Relaxed structures: InAlPAs

In InAlPAs, one As atom in 6 (site 2 of 3) was replaced by Ge or Sn. All runs used one cell of 24 atoms, in which the atoms and the lattice relaxed.

Ge substituting for As (site 2 of 3) in InAlPAs (Pm), 1 in 6, spin-polarized, relaxed in PBE (GPAW):
24
Lattice="5.8147 4.1344 0.0037 -5.8147 4.1344 -0.0037 0.0078 4.1344 12.4168" pbc="T T T"
In -1.434 4.134 1.963
In 4.481 4.134 1.98
As -3.05 6.223 2.03
As 2.765 6.18 2.034
As 0.091 4.134 4.137
Ge 0.139 8.269 4.129
Al -4.322 6.234 4.169
Al 1.493 6.169 4.173
In -1.534 4.134 6.228
P -3.007 6.224 6.152
P 2.807 6.179 6.155
In -1.432 8.269 6.231
In -4.404 6.207 8.32
In 1.411 6.197 8.324
P -0.115 4.134 8.374
P -0.104 8.269 8.426
Al -1.384 8.269 10.429
Al 4.429 8.269 10.39
As -2.795 6.202 10.456
As 3.019 6.202 10.46
P -5.698 8.269 12.241
P 0.112 8.269 12.296
Al 1.414 6.202 12.368
Al 1.414 10.335 12.368

Sn substituting for As (site 2 of 3) in InAlPAs (Pm), 1 in 6, spin-polarized, relaxed in PBE (GPAW):
24
Lattice="5.892 4.123 0.0001 -5.892 4.123 -0.0001 0.0003 4.123 12.5009" pbc="T T T"
In 4.498 4.123 1.833
In -1.447 4.123 1.966
As -3.095 6.206 2.006
As 2.797 6.163 2.006
Sn 0.102 8.246 4.149
As 0.07 4.123 4.169
Al 1.633 6.055 4.199
Al -4.259 6.314 4.199
P -3.054 6.208 6.243
P 2.838 6.161 6.243
In -1.554 4.123 6.286
In -1.49 8.246 6.41
P -0.129 4.123 8.423
In -4.484 6.186 8.4
In 1.408 6.183 8.4
P -0.111 8.246 8.56
Al 4.472 8.246 10.424
As -2.849 6.182 10.532
As 3.043 6.187 10.532
Al -1.424 8.246 10.534
P 0.118 4.123 12.249
Al 1.413 6.183 12.429
P 0.097 8.246 12.389
Al 1.413 10.309 12.429
